Relaxed structures: SiC

A uniaxial stress strained SiC along [0001]. Positive strain is tensile. The atoms and the rest of the lattice relaxed, so that the only stress is the imposed one.

SiC (P3m1), relaxed in r2SCAN+D4:
{"group": "P3m1", "cell": {"a": 3.072, "c": 90.436}, "sites": [["C", "1a", 0, 0, 0.0209], ["C", "1a", 0, 0, 0.1042], ["C", "1a", 0, 0, 0.1876], ["C", "1a", 0, 0, 0.2709], ["C", "1a", 0, 0, 0.3542], ["C", "1a", 0, 0, 0.4376], ["C", "1a", 0, 0, 0.5208], ["C", "1a", 0, 0, 0.5764], ["C", "1a", 0, 0, 0.6875], ["C", "1a", 0, 0, 0.743], ["C", "1a", 0, 0, 0.8541], ["C", "1a", 0, 0, 0.9097], ["C", "1b", "1/3", "2/3", 0.0486], ["C", "1b", "1/3", "2/3", 0.1597], ["C", "1b", "1/3", "2/3", 0.2153], ["C", "1b", "1/3", "2/3", 0.3264], ["C", "1b", "1/3", "2/3", 0.382], ["C", "1b", "1/3", "2/3", 0.493], ["C", "1b", "1/3", "2/3", 0.6041], ["C", "1b", "1/3", "2/3", 0.6597], ["C", "1b", "1/3", "2/3", 0.7708], ["C", "1b", "1/3", "2/3", 0.8264], ["C", "1b", "1/3", "2/3", 0.9375], ["C", "1b", "1/3", "2/3", 0.993], ["C", "1c", "2/3", "1/3", 0.0764], ["C", "1c", "2/3", "1/3", 0.132], ["C", "1c", "2/3", "1/3", 0.243], ["C", "1c", "2/3", "1/3", 0.2986], ["C", "1c", "2/3", "1/3", 0.4097], ["C", "1c", "2/3", "1/3", 0.4653], ["C", "1c", "2/3", "1/3", 0.5487], ["C", "1c", "2/3", "1/3", 0.632], ["C", "1c", "2/3", "1/3", 0.7153], ["C", "1c", "2/3", "1/3", 0.7987], ["C", "1c", "2/3", "1/3", 0.882], ["C", "1c", "2/3", "1/3", 0.9653], ["Si", "1a", 0, 0, 0], ["Si", "1a", 0, 0, 0.0833], ["Si", "1a", 0, 0, 0.1667], ["Si", "1a", 0, 0, 0.25], ["Si", "1a", 0, 0, 0.3333], ["Si", "1a", 0, 0, 0.4167], ["Si", "1a", 0, 0, 0.5], ["Si", "1a", 0, 0, 0.5555], ["Si", "1a", 0, 0, 0.6666], ["Si", "1a", 0, 0, 0.7222], ["Si", "1a", 0, 0, 0.8333], ["Si", "1a", 0, 0, 0.8889], ["Si", "1b", "1/3", "2/3", 0.0278], ["Si", "1b", "1/3", "2/3", 0.1389], ["Si", "1b", "1/3", "2/3", 0.1945], ["Si", "1b", "1/3", "2/3", 0.3055], ["Si", "1b", "1/3", "2/3", 0.3611], ["Si", "1b", "1/3", "2/3", 0.4722], ["Si", "1b", "1/3", "2/3", 0.5833], ["Si", "1b", "1/3", "2/3", 0.6389], ["Si", "1b", "1/3", "2/3", 0.75], ["Si", "1b", "1/3", "2/3", 0.8055], ["Si", "1b", "1/3", "2/3", 0.9166], ["Si", "1b", "1/3", "2/3", 0.9722], ["Si", "1c", "2/3", "1/3", 0.0555], ["Si", "1c", "2/3", "1/3", 0.1111], ["Si", "1c", "2/3", "1/3", 0.2222], ["Si", "1c", "2/3", "1/3", 0.2778], ["Si", "1c", "2/3", "1/3", 0.3889], ["Si", "1c", "2/3", "1/3", 0.4445], ["Si", "1c", "2/3", "1/3", 0.5278], ["Si", "1c", "2/3", "1/3", 0.6111], ["Si", "1c", "2/3", "1/3", 0.6944], ["Si", "1c", "2/3", "1/3", 0.7778], ["Si", "1c", "2/3", "1/3", 0.8611], ["Si", "1c", "2/3", "1/3", 0.9444]]}

SiC (P3m1), +1.5% uniaxial strain along [0001], relaxed in HSE06:
{"group": "P3m1", "cell": {"a": 3.07, "c": 91.824}, "sites": [["C", "1a", 0, 0, 0.0209], ["C", "1a", 0, 0, 0.1042], ["C", "1a", 0, 0, 0.1875], ["C", "1a", 0, 0, 0.2709], ["C", "1a", 0, 0, 0.3542], ["C", "1a", 0, 0, 0.4375], ["C", "1a", 0, 0, 0.5208], ["C", "1a", 0, 0, 0.5763], ["C", "1a", 0, 0, 0.6874], ["C", "1a", 0, 0, 0.743], ["C", "1a", 0, 0, 0.8541], ["C", "1a", 0, 0, 0.9097], ["C", "1b", "1/3", "2/3", 0.0486], ["C", "1b", "1/3", "2/3", 0.1597], ["C", "1b", "1/3", "2/3", 0.2153], ["C", "1b", "1/3", "2/3", 0.3263], ["C", "1b", "1/3", "2/3", 0.3819], ["C", "1b", "1/3", "2/3", 0.493], ["C", "1b", "1/3", "2/3", 0.6041], ["C", "1b", "1/3", "2/3", 0.6597], ["C", "1b", "1/3", "2/3", 0.7708], ["C", "1b", "1/3", "2/3", 0.8263], ["C", "1b", "1/3", "2/3", 0.9374], ["C", "1b", "1/3", "2/3", 0.993], ["C", "1c", "2/3", "1/3", 0.0763], ["C", "1c", "2/3", "1/3", 0.1319], ["C", "1c", "2/3", "1/3", 0.243], ["C", "1c", "2/3", "1/3", 0.2986], ["C", "1c", "2/3", "1/3", 0.4097], ["C", "1c", "2/3", "1/3", 0.4653], ["C", "1c", "2/3", "1/3", 0.5486], ["C", "1c", "2/3", "1/3", 0.6319], ["C", "1c", "2/3", "1/3", 0.7153], ["C", "1c", "2/3", "1/3", 0.7986], ["C", "1c", "2/3", "1/3", 0.8819], ["C", "1c", "2/3", "1/3", 0.9653], ["Si", "1a", 0, 0, 0], ["Si", "1a", 0, 0, 0.0834], ["Si", "1a", 0, 0, 0.1667], ["Si", "1a", 0, 0, 0.25], ["Si", "1a", 0, 0, 0.3334], ["Si", "1a", 0, 0, 0.4167], ["Si", "1a", 0, 0, 0.5], ["Si", "1a", 0, 0, 0.5556], ["Si", "1a", 0, 0, 0.6667], ["Si", "1a", 0, 0, 0.7222], ["Si", "1a", 0, 0, 0.8333], ["Si", "1a", 0, 0, 0.8889], ["Si", "1b", "1/3", "2/3", 0.0278], ["Si", "1b", "1/3", "2/3", 0.1389], ["Si", "1b", "1/3", "2/3", 0.1945], ["Si", "1b", "1/3", "2/3", 0.3056], ["Si", "1b", "1/3", "2/3", 0.3612], ["Si", "1b", "1/3", "2/3", 0.4723], ["Si", "1b", "1/3", "2/3", 0.5833], ["Si", "1b", "1/3", "2/3", 0.6389], ["Si", "1b", "1/3", "2/3", 0.75], ["Si", "1b", "1/3", "2/3", 0.8056], ["Si", "1b", "1/3", "2/3", 0.9167], ["Si", "1b", "1/3", "2/3", 0.9722], ["Si", "1c", "2/3", "1/3", 0.0556], ["Si", "1c", "2/3", "1/3", 0.1112], ["Si", "1c", "2/3", "1/3", 0.2223], ["Si", "1c", "2/3", "1/3", 0.2778], ["Si", "1c", "2/3", "1/3", 0.3889], ["Si", "1c", "2/3", "1/3", 0.4445], ["Si", "1c", "2/3", "1/3", 0.5278], ["Si", "1c", "2/3", "1/3", 0.6111], ["Si", "1c", "2/3", "1/3", 0.6945], ["Si", "1c", "2/3", "1/3", 0.7778], ["Si", "1c", "2/3", "1/3", 0.8611], ["Si", "1c", "2/3", "1/3", 0.9445]]}

SiC (P3m1), +1.5% uniaxial strain along [0001], relaxed in r2SCAN:
{"group": "P3m1", "cell": {"a": 3.075, "c": 91.998}, "sites": [["C", "1a", 0, 0, 0.0209], ["C", "1a", 0, 0, 0.1042], ["C", "1a", 0, 0, 0.1875], ["C", "1a", 0, 0, 0.2709], ["C", "1a", 0, 0, 0.3542], ["C", "1a", 0, 0, 0.4375], ["C", "1a", 0, 0, 0.5208], ["C", "1a", 0, 0, 0.5763], ["C", "1a", 0, 0, 0.6874], ["C", "1a", 0, 0, 0.743], ["C", "1a", 0, 0, 0.8541], ["C", "1a", 0, 0, 0.9097], ["C", "1b", "1/3", "2/3", 0.0486], ["C", "1b", "1/3", "2/3", 0.1597], ["C", "1b", "1/3", "2/3", 0.2153], ["C", "1b", "1/3", "2/3", 0.3263], ["C", "1b", "1/3", "2/3", 0.3819], ["C", "1b", "1/3", "2/3", 0.493], ["C", "1b", "1/3", "2/3", 0.6041], ["C", "1b", "1/3", "2/3", 0.6597], ["C", "1b", "1/3", "2/3", 0.7708], ["C", "1b", "1/3", "2/3", 0.8263], ["C", "1b", "1/3", "2/3", 0.9374], ["C", "1b", "1/3", "2/3", 0.993], ["C", "1c", "2/3", "1/3", 0.0763], ["C", "1c", "2/3", "1/3", 0.1319], ["C", "1c", "2/3", "1/3", 0.243], ["C", "1c", "2/3", "1/3", 0.2986], ["C", "1c", "2/3", "1/3", 0.4097], ["C", "1c", "2/3", "1/3", 0.4653], ["C", "1c", "2/3", "1/3", 0.5486], ["C", "1c", "2/3", "1/3", 0.6319], ["C", "1c", "2/3", "1/3", 0.7153], ["C", "1c", "2/3", "1/3", 0.7986], ["C", "1c", "2/3", "1/3", 0.8819], ["C", "1c", "2/3", "1/3", 0.9653], ["Si", "1a", 0, 0, 0], ["Si", "1a", 0, 0, 0.0834], ["Si", "1a", 0, 0, 0.1667], ["Si", "1a", 0, 0, 0.25], ["Si", "1a", 0, 0, 0.3334], ["Si", "1a", 0, 0, 0.4167], ["Si", "1a", 0, 0, 0.5], ["Si", "1a", 0, 0, 0.5556], ["Si", "1a", 0, 0, 0.6667], ["Si", "1a", 0, 0, 0.7223], ["Si", "1a", 0, 0, "5/6"], ["Si", "1a", 0, 0, 0.8889], ["Si", "1b", "1/3", "2/3", 0.0278], ["Si", "1b", "1/3", "2/3", 0.1389], ["Si", "1b", "1/3", "2/3", 0.1945], ["Si", "1b", "1/3", "2/3", 0.3056], ["Si", "1b", "1/3", "2/3", 0.3612], ["Si", "1b", "1/3", "2/3", 0.4722], ["Si", "1b", "1/3", "2/3", "7/12"], ["Si", "1b", "1/3", "2/3", 0.6389], ["Si", "1b", "1/3", "2/3", 0.75], ["Si", "1b", "1/3", "2/3", 0.8056], ["Si", "1b", "1/3", "2/3", 0.9167], ["Si", "1b", "1/3", "2/3", 0.9722], ["Si", "1c", "2/3", "1/3", 0.0556], ["Si", "1c", "2/3", "1/3", 0.1112], ["Si", "1c", "2/3", "1/3", 0.2222], ["Si", "1c", "2/3", "1/3", 0.2778], ["Si", "1c", "2/3", "1/3", 0.3889], ["Si", "1c", "2/3", "1/3", 0.4445], ["Si", "1c", "2/3", "1/3", 0.5278], ["Si", "1c", "2/3", "1/3", 0.6111], ["Si", "1c", "2/3", "1/3", 0.6945], ["Si", "1c", "2/3", "1/3", 0.7778], ["Si", "1c", "2/3", "1/3", 0.8611], ["Si", "1c", "2/3", "1/3", 0.9445]]}

SiC (P3m1), +1.5% uniaxial strain along [0001], relaxed in r2SCAN+D4:
{"group": "P3m1", "cell": {"a": 3.068, "c": 91.793}, "sites": [["C", "1a", 0, 0, 0.0209], ["C", "1a", 0, 0, 0.1042], ["C", "1a", 0, 0, 0.1875], ["C", "1a", 0, 0, 0.2709], ["C", "1a", 0, 0, 0.3542], ["C", "1a", 0, 0, 0.4375], ["C", "1a", 0, 0, 0.5208], ["C", "1a", 0, 0, 0.5763], ["C", "1a", 0, 0, 0.6874], ["C", "1a", 0, 0, 0.743], ["C", "1a", 0, 0, 0.8541], ["C", "1a", 0, 0, 0.9097], ["C", "1b", "1/3", "2/3", 0.0486], ["C", "1b", "1/3", "2/3", 0.1597], ["C", "1b", "1/3", "2/3", 0.2153], ["C", "1b", "1/3", "2/3", 0.3263], ["C", "1b", "1/3", "2/3", 0.3819], ["C", "1b", "1/3", "2/3", 0.493], ["C", "1b", "1/3", "2/3", 0.6041], ["C", "1b", "1/3", "2/3", 0.6597], ["C", "1b", "1/3", "2/3", 0.7708], ["C", "1b", "1/3", "2/3", 0.8263], ["C", "1b", "1/3", "2/3", 0.9374], ["C", "1b", "1/3", "2/3", 0.993], ["C", "1c", "2/3", "1/3", 0.0763], ["C", "1c", "2/3", "1/3", 0.1319], ["C", "1c", "2/3", "1/3", 0.243], ["C", "1c", "2/3", "1/3", 0.2986], ["C", "1c", "2/3", "1/3", 0.4097], ["C", "1c", "2/3", "1/3", 0.4653], ["C", "1c", "2/3", "1/3", 0.5486], ["C", "1c", "2/3", "1/3", 0.6319], ["C", "1c", "2/3", "1/3", 0.7153], ["C", "1c", "2/3", "1/3", 0.7986], ["C", "1c", "2/3", "1/3", 0.8819], ["C", "1c", "2/3", "1/3", 0.9653], ["Si", "1a", 0, 0, 0], ["Si", "1a", 0, 0, 0.0834], ["Si", "1a", 0, 0, 0.1667], ["Si", "1a", 0, 0, 0.25], ["Si", "1a", 0, 0, 0.3334], ["Si", "1a", 0, 0, 0.4167], ["Si", "1a", 0, 0, 0.5], ["Si", "1a", 0, 0, 0.5556], ["Si", "1a", 0, 0, 0.6667], ["Si", "1a", 0, 0, 0.7223], ["Si", "1a", 0, 0, 0.8333], ["Si", "1a", 0, 0, 0.8889], ["Si", "1b", "1/3", "2/3", 0.0278], ["Si", "1b", "1/3", "2/3", 0.1389], ["Si", "1b", "1/3", "2/3", 0.1945], ["Si", "1b", "1/3", "2/3", 0.3056], ["Si", "1b", "1/3", "2/3", 0.3612], ["Si", "1b", "1/3", "2/3", 0.4723], ["Si", "1b", "1/3", "2/3", 0.5833], ["Si", "1b", "1/3", "2/3", 0.6389], ["Si", "1b", "1/3", "2/3", 0.75], ["Si", "1b", "1/3", "2/3", 0.8056], ["Si", "1b", "1/3", "2/3", 0.9167], ["Si", "1b", "1/3", "2/3", 0.9722], ["Si", "1c", "2/3", "1/3", 0.0556], ["Si", "1c", "2/3", "1/3", 0.1112], ["Si", "1c", "2/3", "1/3", 0.2222], ["Si", "1c", "2/3", "1/3", 0.2778], ["Si", "1c", "2/3", "1/3", 0.3889], ["Si", "1c", "2/3", "1/3", 0.4445], ["Si", "1c", "2/3", "1/3", 0.5278], ["Si", "1c", "2/3", "1/3", 0.6111], ["Si", "1c", "2/3", "1/3", 0.6945], ["Si", "1c", "2/3", "1/3", 0.7778], ["Si", "1c", "2/3", "1/3", 0.8611], ["Si", "1c", "2/3", "1/3", 0.9445]]}

SiC (P3m1), +3% uniaxial strain along [0001], relaxed in HSE06:
{"group": "P3m1", "cell": {"a": 3.066, "c": 93.181}, "sites": [["C", "1a", 0, 0, 0.0208], ["C", "1a", 0, 0, 0.1042], ["C", "1a", 0, 0, 0.1875], ["C", "1a", 0, 0, 0.2708], ["C", "1a", 0, 0, 0.3542], ["C", "1a", 0, 0, 0.4375], ["C", "1a", 0, 0, 0.5207], ["C", "1a", 0, 0, 0.5763], ["C", "1a", 0, 0, 0.6874], ["C", "1a", 0, 0, 0.743], ["C", "1a", 0, 0, 0.8541], ["C", "1a", 0, 0, 0.9096], ["C", "1b", "1/3", "2/3", 0.0486], ["C", "1b", "1/3", "2/3", 0.1596], ["C", "1b", "1/3", "2/3", 0.2152], ["C", "1b", "1/3", "2/3", 0.3263], ["C", "1b", "1/3", "2/3", 0.3819], ["C", "1b", "1/3", "2/3", 0.493], ["C", "1b", "1/3", "2/3", 0.6041], ["C", "1b", "1/3", "2/3", 0.6596], ["C", "1b", "1/3", "2/3", 0.7707], ["C", "1b", "1/3", "2/3", 0.8263], ["C", "1b", "1/3", "2/3", 0.9374], ["C", "1b", "1/3", "2/3", 0.993], ["C", "1c", "2/3", "1/3", 0.0763], ["C", "1c", "2/3", "1/3", 0.1319], ["C", "1c", "2/3", "1/3", 0.243], ["C", "1c", "2/3", "1/3", 0.2986], ["C", "1c", "2/3", "1/3", 0.4096], ["C", "1c", "2/3", "1/3", 0.4652], ["C", "1c", "2/3", "1/3", 0.5486], ["C", "1c", "2/3", "1/3", 0.6319], ["C", "1c", "2/3", "1/3", 0.7152], ["C", "1c", "2/3", "1/3", 0.7986], ["C", "1c", "2/3", "1/3", 0.8819], ["C", "1c", "2/3", "1/3", 0.9652], ["Si", "1a", 0, 0, 0.0001], ["Si", "1a", 0, 0, 0.0834], ["Si", "1a", 0, 0, 0.1667], ["Si", "1a", 0, 0, 0.2501], ["Si", "1a", 0, 0, 0.3334], ["Si", "1a", 0, 0, 0.4167], ["Si", "1a", 0, 0, 0.5], ["Si", "1a", 0, 0, 0.5556], ["Si", "1a", 0, 0, 0.6667], ["Si", "1a", 0, 0, 0.7223], ["Si", "1a", 0, 0, 0.8334], ["Si", "1a", 0, 0, 0.8889], ["Si", "1b", "1/3", "2/3", 0.0279], ["Si", "1b", "1/3", "2/3", 0.1389], ["Si", "1b", "1/3", "2/3", 0.1945], ["Si", "1b", "1/3", "2/3", 0.3056], ["Si", "1b", "1/3", "2/3", 0.3612], ["Si", "1b", "1/3", "2/3", 0.4723], ["Si", "1b", "1/3", "2/3", 0.5834], ["Si", "1b", "1/3", "2/3", 0.6389], ["Si", "1b", "1/3", "2/3", 0.75], ["Si", "1b", "1/3", "2/3", 0.8056], ["Si", "1b", "1/3", "2/3", 0.9167], ["Si", "1b", "1/3", "2/3", 0.9723], ["Si", "1c", "2/3", "1/3", 0.0556], ["Si", "1c", "2/3", "1/3", 0.1112], ["Si", "1c", "2/3", "1/3", 0.2223], ["Si", "1c", "2/3", "1/3", 0.2779], ["Si", "1c", "2/3", "1/3", 0.3889], ["Si", "1c", "2/3", "1/3", 0.4445], ["Si", "1c", "2/3", "1/3", 0.5278], ["Si", "1c", "2/3", "1/3", 0.6112], ["Si", "1c", "2/3", "1/3", 0.6945], ["Si", "1c", "2/3", "1/3", 0.7778], ["Si", "1c", "2/3", "1/3", 0.8612], ["Si", "1c", "2/3", "1/3", 0.9445]]}

SiC (P3m1), +3% uniaxial strain along [0001], relaxed in r2SCAN:
{"group": "P3m1", "cell": {"a": 3.072, "c": 93.358}, "sites": [["C", "1a", 0, 0, 0.0208], ["C", "1a", 0, 0, 0.1042], ["C", "1a", 0, 0, 0.1875], ["C", "1a", 0, 0, 0.2708], ["C", "1a", 0, 0, 0.3542], ["C", "1a", 0, 0, 0.4375], ["C", "1a", 0, 0, 0.5207], ["C", "1a", 0, 0, 0.5763], ["C", "1a", 0, 0, 0.6874], ["C", "1a", 0, 0, 0.743], ["C", "1a", 0, 0, 0.8541], ["C", "1a", 0, 0, 0.9097], ["C", "1b", "1/3", "2/3", 0.0486], ["C", "1b", "1/3", "2/3", 0.1596], ["C", "1b", "1/3", "2/3", 0.2152], ["C", "1b", "1/3", "2/3", 0.3263], ["C", "1b", "1/3", "2/3", 0.3819], ["C", "1b", "1/3", "2/3", 0.493], ["C", "1b", "1/3", "2/3", 0.6041], ["C", "1b", "1/3", "2/3", 0.6597], ["C", "1b", "1/3", "2/3", 0.7707], ["C", "1b", "1/3", "2/3", 0.8263], ["C", "1b", "1/3", "2/3", 0.9374], ["C", "1b", "1/3", "2/3", 0.993], ["C", "1c", "2/3", "1/3", 0.0763], ["C", "1c", "2/3", "1/3", 0.1319], ["C", "1c", "2/3", "1/3", 0.243], ["C", "1c", "2/3", "1/3", 0.2986], ["C", "1c", "2/3", "1/3", 0.4096], ["C", "1c", "2/3", "1/3", 0.4652], ["C", "1c", "2/3", "1/3", 0.5486], ["C", "1c", "2/3", "1/3", 0.6319], ["C", "1c", "2/3", "1/3", 0.7153], ["C", "1c", "2/3", "1/3", 0.7986], ["C", "1c", "2/3", "1/3", 0.8819], ["C", "1c", "2/3", "1/3", 0.9653], ["Si", "1a", 0, 0, 0.0001], ["Si", "1a", 0, 0, 0.0834], ["Si", "1a", 0, 0, 0.1667], ["Si", "1a", 0, 0, 0.2501], ["Si", "1a", 0, 0, 0.3334], ["Si", "1a", 0, 0, 0.4167], ["Si", "1a", 0, 0, 0.5], ["Si", "1a", 0, 0, 0.5556], ["Si", "1a", 0, 0, 0.6667], ["Si", "1a", 0, 0, 0.7223], ["Si", "1a", 0, 0, 0.8334], ["Si", "1a", 0, 0, 0.8889], ["Si", "1b", "1/3", "2/3", 0.0279], ["Si", "1b", "1/3", "2/3", 0.1389], ["Si", "1b", "1/3", "2/3", 0.1945], ["Si", "1b", "1/3", "2/3", 0.3056], ["Si", "1b", "1/3", "2/3", 0.3612], ["Si", "1b", "1/3", "2/3", 0.4723], ["Si", "1b", "1/3", "2/3", 0.5834], ["Si", "1b", "1/3", "2/3", 0.6389], ["Si", "1b", "1/3", "2/3", 0.75], ["Si", "1b", "1/3", "2/3", 0.8056], ["Si", "1b", "1/3", "2/3", 0.9167], ["Si", "1b", "1/3", "2/3", 0.9723], ["Si", "1c", "2/3", "1/3", 0.0556], ["Si", "1c", "2/3", "1/3", 0.1112], ["Si", "1c", "2/3", "1/3", 0.2223], ["Si", "1c", "2/3", "1/3", 0.2779], ["Si", "1c", "2/3", "1/3", 0.3889], ["Si", "1c", "2/3", "1/3", 0.4445], ["Si", "1c", "2/3", "1/3", 0.5278], ["Si", "1c", "2/3", "1/3", 0.6111], ["Si", "1c", "2/3", "1/3", 0.6945], ["Si", "1c", "2/3", "1/3", 0.7778], ["Si", "1c", "2/3", "1/3", 0.8611], ["Si", "1c", "2/3", "1/3", 0.9445]]}

SiC (P3m1), +3% uniaxial strain along [0001], relaxed in r2SCAN+D4:
{"group": "P3m1", "cell": {"a": 3.065, "c": 93.149}, "sites": [["C", "1a", 0, 0, 0.0208], ["C", "1a", 0, 0, 0.1042], ["C", "1a", 0, 0, 0.1875], ["C", "1a", 0, 0, 0.2708], ["C", "1a", 0, 0, 0.3542], ["C", "1a", 0, 0, 0.4375], ["C", "1a", 0, 0, 0.5207], ["C", "1a", 0, 0, 0.5763], ["C", "1a", 0, 0, 0.6874], ["C", "1a", 0, 0, 0.743], ["C", "1a", 0, 0, 0.8541], ["C", "1a", 0, 0, 0.9097], ["C", "1b", "1/3", "2/3", 0.0486], ["C", "1b", "1/3", "2/3", 0.1596], ["C", "1b", "1/3", "2/3", 0.2152], ["C", "1b", "1/3", "2/3", 0.3263], ["C", "1b", "1/3", "2/3", 0.3819], ["C", "1b", "1/3", "2/3", 0.493], ["C", "1b", "1/3", "2/3", 0.6041], ["C", "1b", "1/3", "2/3", 0.6597], ["C", "1b", "1/3", "2/3", 0.7707], ["C", "1b", "1/3", "2/3", 0.8263], ["C", "1b", "1/3", "2/3", 0.9374], ["C", "1b", "1/3", "2/3", 0.993], ["C", "1c", "2/3", "1/3", 0.0763], ["C", "1c", "2/3", "1/3", 0.1319], ["C", "1c", "2/3", "1/3", 0.243], ["C", "1c", "2/3", "1/3", 0.2986], ["C", "1c", "2/3", "1/3", 0.4096], ["C", "1c", "2/3", "1/3", 0.4652], ["C", "1c", "2/3", "1/3", 0.5486], ["C", "1c", "2/3", "1/3", 0.6319], ["C", "1c", "2/3", "1/3", 0.7153], ["C", "1c", "2/3", "1/3", 0.7986], ["C", "1c", "2/3", "1/3", 0.8819], ["C", "1c", "2/3", "1/3", 0.9653], ["Si", "1a", 0, 0, 0.0001], ["Si", "1a", 0, 0, 0.0834], ["Si", "1a", 0, 0, 0.1667], ["Si", "1a", 0, 0, 0.2501], ["Si", "1a", 0, 0, 0.3334], ["Si", "1a", 0, 0, 0.4167], ["Si", "1a", 0, 0, 0.5], ["Si", "1a", 0, 0, 0.5556], ["Si", "1a", 0, 0, 0.6667], ["Si", "1a", 0, 0, 0.7223], ["Si", "1a", 0, 0, 0.8334], ["Si", "1a", 0, 0, 0.8889], ["Si", "1b", "1/3", "2/3", 0.0279], ["Si", "1b", "1/3", "2/3", 0.1389], ["Si", "1b", "1/3", "2/3", 0.1945], ["Si", "1b", "1/3", "2/3", 0.3056], ["Si", "1b", "1/3", "2/3", 0.3612], ["Si", "1b", "1/3", "2/3", 0.4723], ["Si", "1b", "1/3", "2/3", 0.5834], ["Si", "1b", "1/3", "2/3", 0.6389], ["Si", "1b", "1/3", "2/3", 0.75], ["Si", "1b", "1/3", "2/3", 0.8056], ["Si", "1b", "1/3", "2/3", 0.9167], ["Si", "1b", "1/3", "2/3", 0.9723], ["Si", "1c", "2/3", "1/3", 0.0556], ["Si", "1c", "2/3", "1/3", 0.1112], ["Si", "1c", "2/3", "1/3", 0.2223], ["Si", "1c", "2/3", "1/3", 0.2779], ["Si", "1c", "2/3", "1/3", 0.3889], ["Si", "1c", "2/3", "1/3", 0.4445], ["Si", "1c", "2/3", "1/3", 0.5278], ["Si", "1c", "2/3", "1/3", 0.6111], ["Si", "1c", "2/3", "1/3", 0.6945], ["Si", "1c", "2/3", "1/3", 0.7778], ["Si", "1c", "2/3", "1/3", 0.8611], ["Si", "1c", "2/3", "1/3", 0.9445]]}

SiC (P3m1), +4.5% uniaxial strain along [0001], relaxed in HSE06:
{"group": "P3m1", "cell": {"a": 3.064, "c": 94.538}, "sites": [["C", "1a", 0, 0, 0.0208], ["C", "1a", 0, 0, 0.1041], ["C", "1a", 0, 0, 0.1875], ["C", "1a", 0, 0, 0.2708], ["C", "1a", 0, 0, 0.3541], ["C", "1a", 0, 0, 0.4375], ["C", "1a", 0, 0, 0.5207], ["C", "1a", 0, 0, 0.5763], ["C", "1a", 0, 0, 0.6874], ["C", "1a", 0, 0, 0.743], ["C", "1a", 0, 0, 0.8541], ["C", "1a", 0, 0, 0.9096], ["C", "1b", "1/3", "2/3", 0.0485], ["C", "1b", "1/3", "2/3", 0.1596], ["C", "1b", "1/3", "2/3", 0.2152], ["C", "1b", "1/3", "2/3", 0.3263], ["C", "1b", "1/3", "2/3", 0.3819], ["C", "1b", "1/3", "2/3", 0.493], ["C", "1b", "1/3", "2/3", 0.6041], ["C", "1b", "1/3", "2/3", 0.6596], ["C", "1b", "1/3", "2/3", 0.7707], ["C", "1b", "1/3", "2/3", 0.8263], ["C", "1b", "1/3", "2/3", 0.9374], ["C", "1b", "1/3", "2/3", 0.993], ["C", "1c", "2/3", "1/3", 0.0763], ["C", "1c", "2/3", "1/3", 0.1319], ["C", "1c", "2/3", "1/3", 0.243], ["C", "1c", "2/3", "1/3", 0.2985], ["C", "1c", "2/3", "1/3", 0.4096], ["C", "1c", "2/3", "1/3", 0.4652], ["C", "1c", "2/3", "1/3", 0.5486], ["C", "1c", "2/3", "1/3", 0.6319], ["C", "1c", "2/3", "1/3", 0.7152], ["C", "1c", "2/3", "1/3", 0.7986], ["C", "1c", "2/3", "1/3", 0.8819], ["C", "1c", "2/3", "1/3", 0.9652], ["Si", "1a", 0, 0, 0.0001], ["Si", "1a", 0, 0, 0.0834], ["Si", "1a", 0, 0, 0.1667], ["Si", "1a", 0, 0, 0.2501], ["Si", "1a", 0, 0, 0.3334], ["Si", "1a", 0, 0, 0.4167], ["Si", "1a", 0, 0, 0.5001], ["Si", "1a", 0, 0, 0.5556], ["Si", "1a", 0, 0, 0.6667], ["Si", "1a", 0, 0, 0.7223], ["Si", "1a", 0, 0, 0.8334], ["Si", "1a", 0, 0, 0.889], ["Si", "1b", "1/3", "2/3", 0.0279], ["Si", "1b", "1/3", "2/3", 0.139], ["Si", "1b", "1/3", "2/3", 0.1945], ["Si", "1b", "1/3", "2/3", 0.3056], ["Si", "1b", "1/3", "2/3", 0.3612], ["Si", "1b", "1/3", "2/3", 0.4723], ["Si", "1b", "1/3", "2/3", 0.5834], ["Si", "1b", "1/3", "2/3", 0.639], ["Si", "1b", "1/3", "2/3", 0.7501], ["Si", "1b", "1/3", "2/3", 0.8056], ["Si", "1b", "1/3", "2/3", 0.9167], ["Si", "1b", "1/3", "2/3", 0.9723], ["Si", "1c", "2/3", "1/3", 0.0556], ["Si", "1c", "2/3", "1/3", 0.1112], ["Si", "1c", "2/3", "1/3", 0.2223], ["Si", "1c", "2/3", "1/3", 0.2779], ["Si", "1c", "2/3", "1/3", 0.389], ["Si", "1c", "2/3", "1/3", 0.4445], ["Si", "1c", "2/3", "1/3", 0.5278], ["Si", "1c", "2/3", "1/3", 0.6112], ["Si", "1c", "2/3", "1/3", 0.6945], ["Si", "1c", "2/3", "1/3", 0.7778], ["Si", "1c", "2/3", "1/3", 0.8612], ["Si", "1c", "2/3", "1/3", 0.9445]]}
